Relaxed structures: PdNi7Ge2Si6

One point defect at a time was put into PdNi7Ge2Si6: Ni vacancy (next to 2 Ni, 2 Pd and 6 Si); Ge-on-Ni antisite (next to 2 Ni, 2 Pd and 6 Si). The perfect cell has 32 atoms. Its lattice was held, and the atoms relaxed.

PdNi7Ge2Si6 (Pm), relaxed in r2SCAN:
{"group": "Pm", "cell": {"a": 7.73, "b": 3.38, "c": 7.768, "beta": 95.18}, "sites": [["Ge", "1a", 0.8863, 0, 0.315], ["Ge", "1b", 0.6022, 0.5, 0.2021], ["Ni", "1a", 0.102, 0, 0.8999], ["Ni", "1a", 0.4004, 0, 0.0922], ["Ni", "1a", 0.5954, 0, 0.4197], ["Ni", "1a", 0.9095, 0, 0.6083], ["Ni", "1b", 0.1037, 0.5, 0.4076], ["Ni", "1b", 0.4025, 0.5, 0.5932], ["Ni", "1b", 0.5862, 0.5, 0.8942], ["Pd", "1b", 0.9054, 0.5, 0.0821], ["Si", "1a", 0.3027, 0, 0.3816], ["Si", "1a", 0.3796, 0, 0.7962], ["Si", "1a", 0.7937, 0, 0.8684], ["Si", "1b", 0.1227, 0.5, 0.7011], ["Si", "1b", 0.2087, 0.5, 0.1179], ["Si", "1b", 0.699, 0.5, 0.6207]]}

PdNi7Ge2Si6 (Pm), relaxed in PBEsol:
{"group": "Pm", "cell": {"a": 7.69, "b": 3.377, "c": 7.728, "beta": 94.73}, "sites": [["Ge", "1a", 0.8865, 0, 0.3135], ["Ge", "1b", 0.6017, 0.5, 0.204], ["Ni", "1a", 0.1019, 0, 0.9019], ["Ni", "1a", 0.4023, 0, 0.0916], ["Ni", "1a", 0.5954, 0, 0.4217], ["Ni", "1a", 0.9115, 0, 0.6081], ["Ni", "1b", 0.1016, 0.5, 0.4078], ["Ni", "1b", 0.4027, 0.5, 0.5911], ["Ni", "1b", 0.5847, 0.5, 0.895], ["Pd", "1b", 0.905, 0.5, 0.0808], ["Si", "1a", 0.3014, 0, 0.3825], ["Si", "1a", 0.3813, 0, 0.7947], ["Si", "1a", 0.7925, 0, 0.8698], ["Si", "1b", 0.1215, 0.5, 0.7022], ["Si", "1b", 0.2093, 0.5, 0.116], ["Si", "1b", 0.7006, 0.5, 0.6195]]}

PdNi7Ge2Si6 (Pm), relaxed in r2SCAN+rVV10:
{"group": "Pm", "cell": {"a": 7.708, "b": 3.372, "c": 7.745, "beta": 95.09}, "sites": [["Ge", "1a", 0.886, 0, 0.3147], ["Ge", "1b", 0.6024, 0.5, 0.2025], ["Ni", "1a", 0.1018, 0, 0.9005], ["Ni", "1a", 0.4011, 0, 0.092], ["Ni", "1a", 0.5954, 0, 0.42], ["Ni", "1a", 0.9101, 0, 0.6081], ["Ni", "1b", 0.103, 0.5, 0.4076], ["Ni", "1b", 0.4026, 0.5, 0.5926], ["Ni", "1b", 0.5858, 0.5, 0.8945], ["Pd", "1b", 0.9053, 0.5, 0.0819], ["Si", "1a", 0.3023, 0, 0.3815], ["Si", "1a", 0.3797, 0, 0.7959], ["Si", "1a", 0.7933, 0, 0.8684], ["Si", "1b", 0.1227, 0.5, 0.7014], ["Si", "1b", 0.209, 0.5, 0.1178], ["Si", "1b", 0.6994, 0.5, 0.6205]]}

A neutral Ni vacancy (next to 2 Ni, 2 Pd and 6 Si) in PdNi7Ge2Si6 (Pm), 32-atom cell, relaxed in r2SCAN:
31
Lattice="0 -6.7601 0 7.7302 0 -0.0422 -0.6595 3.38 7.7398" pbc="T T T"
Pd 6.959 -5.035 0.581
Pd 6.959 -1.725 0.581
Ni 3.039 -3.38 0.742
Ni 3.054 0 0.678
Si 1.551 -5.073 0.87
Si 1.551 -1.687 0.87
Ge 4.541 -5.073 1.541
Ge 4.541 -1.687 1.541
Ge 6.679 -3.38 2.403
Ge 6.636 0 2.377
Si 2.105 0 2.898
Si 2.074 -3.38 2.984
Ni 0.532 -5.091 3.157
Ni 4.328 -3.38 3.209
Ni 0.532 -1.669 3.157
Ni 4.335 0 3.225
Ni 2.711 -1.653 4.581
Ni 2.711 1.653 4.581
Ni 6.614 -3.38 4.664
Ni 6.629 0 4.66
Si 4.983 -1.683 4.774
Si 4.983 1.683 4.774
Si 0.45 -1.608 5.454
Si 0.45 1.608 5.454
Si 2.422 -3.38 6.117
Si 2.309 0 6.222
Si 5.573 -3.38 6.697
Si 5.595 0 6.666
Ni 0.204 -3.38 6.934
Ni 3.944 -1.686 6.897
Ni 3.944 1.686 6.897

A neutral Ni vacancy (next to 2 Ni, 2 Pd and 6 Si) in PdNi7Ge2Si6 (Pm), 32-atom cell, relaxed in PBEsol:
31
Lattice="0 -6.7542 0 7.6896 0 -0.0117 -0.6257 3.3771 7.7022" pbc="T T T"
Pd 6.929 -5.025 0.59
Pd 6.929 -1.729 0.59
Ni 3.052 0 0.684
Ni 3.048 -3.377 0.751
Si 1.554 -5.06 0.855
Si 1.554 -1.694 0.855
Ge 4.521 -5.07 1.564
Ge 4.521 -1.684 1.564
Ge 6.655 -3.377 2.41
Ge 6.622 0 2.37
Si 2.093 0 2.901
Si 2.063 -3.377 2.991
Ni 0.524 -5.086 3.155
Ni 4.315 -3.377 3.225
Ni 0.524 -1.668 3.155
Ni 4.324 0 3.238
Ni 2.715 -1.647 4.558
Ni 2.715 1.647 4.558
Ni 6.62 -3.377 4.671
Ni 6.619 0 4.651
Si 4.987 -1.685 4.758
Si 4.987 1.685 4.758
Si 0.449 -1.596 5.456
Si 0.449 1.596 5.456
Si 2.446 -3.377 6.087
Si 2.336 0 6.196
Si 5.557 -3.377 6.701
Si 5.589 0 6.662
Ni 0.227 -3.377 6.919
Ni 3.938 -1.68 6.887
Ni 3.938 1.68 6.887

A neutral Ni vacancy (next to 2 Ni, 2 Pd and 6 Si) in PdNi7Ge2Si6 (Pm), 32-atom cell, relaxed in r2SCAN+rVV10:
31
Lattice="0 -6.744 0 7.7076 0 -0.036 -0.6515 3.372 7.7176" pbc="T T T"
Pd 6.94 -5.021 0.583
Pd 6.94 -1.723 0.583
Ni 3.038 -3.372 0.743
Ni 3.051 0 0.678
Si 1.55 -5.058 0.866
Si 1.55 -1.686 0.866
Ge 4.53 -5.061 1.544
Ge 4.53 -1.683 1.544
Ge 6.659 -3.372 2.401
Ge 6.617 0 2.37
Si 2.098 0 2.891
Si 2.067 -3.372 2.977
Ni 0.527 -5.08 3.15
Ni 0.527 -1.664 3.15
Ni 4.317 -3.372 3.206
Ni 4.325 0 3.221
Ni 2.707 -1.649 4.565
Ni 6.616 0 4.647
Ni 2.707 1.649 4.565
Ni 6.605 -3.372 4.657
Si 4.976 -1.68 4.763
Si 4.976 1.68 4.763
Si 0.45 -1.601 5.446
Si 0.45 1.601 5.446
Si 2.421 -3.372 6.099
Si 2.307 0 6.205
Si 5.557 -3.372 6.685
Si 5.584 0 6.651
Ni 0.207 -3.372 6.919
Ni 3.935 -1.68 6.884
Ni 3.935 1.68 6.884

A neutral Ge-on-Ni antisite (next to 2 Ni, 2 Pd and 6 Si) in PdNi7Ge2Si6 (Pm), 32-atom cell, relaxed in r2SCAN:
32
Lattice="0 -6.7601 0 7.7302 0 -0.0422 -0.6595 3.38 7.7398" pbc="T T T"
Pd 6.937 -5.039 0.612
Ni 2.934 -3.38 0.631
Pd 6.937 -1.721 0.612
Ni 3.079 0 0.704
Si 1.546 -5.181 1.027
Si 1.546 -1.579 1.027
Ge 4.495 -5.039 1.553
Ge 4.495 -1.721 1.553
Ge 6.596 -3.38 2.415
Ge 6.596 0 2.407
Si 2.09 -3.38 2.888
Si 2.075 0 2.994
Ni 0.509 -5.07 3.117
Ni 0.509 -1.69 3.117
Ni 4.325 -3.38 3.238
Ni 4.303 0 3.218
Ni 2.73 -1.716 4.548
Ni 2.73 1.716 4.548
Ni 6.627 -3.38 4.673
Ni 6.59 0 4.69
Si 5.006 -1.701 4.779
Si 5.006 1.701 4.779
Si 0.535 -1.831 5.343
Si 0.535 1.831 5.343
Si 2.691 0 6.072
Si 2.404 -3.38 6.154
Si 5.616 -3.38 6.698
Si 5.374 0 6.666
Ni 3.947 -1.768 6.915
Ge 0.219 0 6.903
Ni 3.947 1.768 6.915
Ni 0.205 -3.38 7.021

A neutral Ge-on-Ni antisite (next to 2 Ni, 2 Pd and 6 Si) in PdNi7Ge2Si6 (Pm), 32-atom cell, relaxed in PBEsol:
32
Lattice="0 -6.7542 0 7.6896 0 -0.0117 -0.6257 3.3771 7.7022" pbc="T T T"
Pd 6.906 -5.03 0.62
Ni 2.939 -3.377 0.634
Pd 6.906 -1.724 0.62
Ni 3.089 0 0.709
Si 1.551 -5.182 1.021
Si 1.551 -1.572 1.021
Ge 4.473 -5.031 1.579
Ge 4.473 -1.723 1.579
Ge 6.573 -3.377 2.42
Ge 6.568 0 2.403
Si 2.075 -3.377 2.893
Si 2.065 0 3.001
Ni 0.497 -5.07 3.107
Ni 0.497 -1.684 3.107
Ni 4.293 0 3.238
Ni 4.312 -3.377 3.257
Ni 2.737 -1.718 4.521
Ni 2.737 1.718 4.521
Ni 6.623 -3.377 4.675
Ni 6.607 0 4.69
Si 5.013 -1.697 4.767
Si 5.013 1.697 4.767
Si 0.545 -1.82 5.329
Si 0.545 1.82 5.329
Si 2.693 0 6.033
Si 2.431 -3.377 6.124
Si 5.599 -3.377 6.701
Si 5.364 0 6.663
Ni 3.938 -1.76 6.906
Ge 0.24 0 6.908
Ni 3.938 1.76 6.906
Ni 0.23 -3.377 7

A neutral Ge-on-Ni antisite (next to 2 Ni, 2 Pd and 6 Si) in PdNi7Ge2Si6 (Pm), 32-atom cell, relaxed in r2SCAN+rVV10:
32
Lattice="0 -6.744 0 7.7076 0 -0.036 -0.6515 3.372 7.7176" pbc="T T T"
Pd 6.918 -5.025 0.614
Ni 2.933 -3.372 0.629
Pd 6.918 -1.719 0.614
Ni 3.077 0 0.704
Si 1.545 -5.168 1.024
Si 1.545 -1.576 1.024
Ge 4.484 -5.027 1.556
Ge 4.484 -1.717 1.556
Ge 6.577 -3.372 2.413
Ge 6.576 0 2.401
Si 2.083 -3.372 2.881
Si 2.069 0 2.988
Ni 0.503 -5.059 3.109
Ni 0.503 -1.685 3.109
Ni 4.314 -3.372 3.235
Ni 4.293 0 3.215
Ni 2.727 -1.713 4.532
Ni 2.727 1.713 4.532
Ni 6.615 -3.372 4.665
Ni 6.585 0 4.68
Si 4.999 -1.696 4.769
Si 4.999 1.696 4.769
Si 0.538 -1.824 5.331
Si 0.538 1.824 5.331
Si 2.404 -3.372 6.136
Si 2.682 0 6.05
Si 5.6 -3.372 6.686
Si 5.361 0 6.65
Ni 3.936 -1.762 6.902
Ge 0.222 0 6.891
Ni 3.936 1.762 6.902
Ni 0.208 -3.372 7.005
